Computed properties of Ga5Si (P-62m)

Ga5Si was derived from Al5Si (P-62m) by replacing Al by Ga.

Method
The geometry is from r2SCAN (500 eV cutoff) under symmetry constraints. Values from the hybrid HSE06 follow a separate relaxation.

Computing times, on virtual CPUs of a shared AMD EPYC server
Method | k-points | One run
r2SCAN | 9×9×8 | 45 s on 1 CPU
HSE06 | 7×7×7 | 48 s on 4 CPUs
One run is the wall time to compute the 6-atom cell from scratch, at fixed geometry with those k-points, plus any analysis of its bands, orbitals and charges, which differs between methods.

A machine-learned potential finds that this structure, once disturbed, distorts and gains at least 53 meV per atom. The plasma energy is the unscreened one, from the bands' slopes on the Fermi surface, which was sampled on a fine grid of its own, and not on the k-mesh. It is not the plasmon's energy, which is shifted by transitions between bands. Among metals that have been measured, Drude fits to optical data mostly come within 10% of such values for simple and noble metals. They are up to about 40% lower for transition metals and their compounds, and lower still for strongly correlated ones. The mean over directions is a root mean square. The product ρλ of resistivity and mean free path follows from the Fermi surface alone, which was sampled on a fine grid of its own, and not on the k-mesh. It assumes one mean free path λ for all electrons, and gives neither ρ nor λ by itself. The smaller it is, the less resistivity a thin film's or wire's surfaces add. As a guide to real films it is rough: among metals that have been measured, fits to resistivity against thickness match it for some, and are larger for most, at times tenfold. The mean over directions is a harmonic one. HSE06 tends to make a metal's bands too wide and its moments too large, so a GGA is often nearer to measurement.

Properties
Method | Formation energy (eV/atom) | Volume per atom (Å³) | Drude plasma energy (mean over directions), in eV | Resistivity times mean free path, ρλ (mean over directions), in 10⁻¹⁶ Ω m²
r2SCAN | 0.283 | 17.39 | 12.56 | 5.13
HSE06 | 0.208 | 17.80 | n/a | n/a

It has no band gap in r2SCAN, and the states at the Fermi level are mainly Ga p and Ga s. It has none in HSE06 either.

Stability
At 0 K, PBEsol in a DFT program finds no imaginary vibration at the zone centre, though the machine-learned potential PET-MAD-S 1.6 finds it unstable, with imaginary vibration at the zone centre (down to 55i cm⁻¹). In r2SCAN it is unstable against its elements.

Structure
{"space_group": "P-62m (No. 189)", "abc_angstrom": [5.011, 5.011, 4.799], "angles": [90, 90, 120], "sites": [["Ga", "2c", 0.3333, 0.6667, 0], ["Ga", "3g", 0, 0.3276, 0.5], ["Si", "1a", 0, 0, 0]]}